Hexagonal Sc2ZnGeO6 from first principles

Sc2ZnGeO6 was built from Sc2ZnSiO6 (P-6m2; itself made from InGaO3 by substitution) by replacing Si by Ge.

Structure relaxed by PBEsol in the program GPAW. Also run on that structure: the hybrid HSE06 (VASP) and rSCAN (VASP). Relaxed separately: the machine-learned potential MACE-MPA-0.

Computing times, on virtual CPUs of a shared server
Method | k-points | One run
PBEsol (GPAW) | 9×9×2 | 2.3 min on 6 CPUs
rSCAN (VASP) | 9×9×2 | not given
HSE06 (VASP) | 5×5×1 | not given
MACE-MPA-0 | n/a | under 1 s on 1 CPU
One run is the wall time to compute the 10-atom cell from scratch, at fixed geometry with those k-points, plus any analysis of its bands, orbitals and charges, which differs between methods.

A machine-learned potential finds that this structure, once disturbed, distorts and gains at least 19 meV per atom.

Property | Method and value
Band gap (eV) | PBEsol gives 0.16, HSE06 gives 1.45, rSCAN gives 0.34
Formation energy (eV/atom) | PBEsol gives −2.487, MACE-MPA-0 gives −2.539
Volume per atom (Å³) | PBEsol gives 11.25, MACE-MPA-0 gives 11.71
Bulk modulus (GPa) | MACE-MPA-0 gives 134

The PBEsol gap is so narrow that the bands may be crossed or inverted. In VASP, PBEsol gives a band gap of 0.30 eV.

At 0 K, MACE-MPA-0 finds it unstable, with imaginary vibration at the zone centre (down to 43i cm⁻¹).

The crystal is hexagonal (P-6m2). Its primitive cell in POSCAR format:
Sc2ZnGeO6
1.0
3.3581 0 0
-1.679 2.9082 0
0 0 11.5197
O Ge Sc Zn
6 1 2 1
Direct
0.3333 0.6667 0.1853
0.6667 0.3333 0.6551
0.6667 0.3333 0.3449
0.3333 0.6667 0.8147
0 0 0
0 0 0.5
0.6667 0.3333 0.5
0 0 0.2361
0 0 0.7639
0.3333 0.6667 0

Sc has 6 O at 2.03 to 2.31 Å; Zn has 5 O at 1.94 to 2.13 Å; Ge has 5 O at 1.79 to 1.94 Å.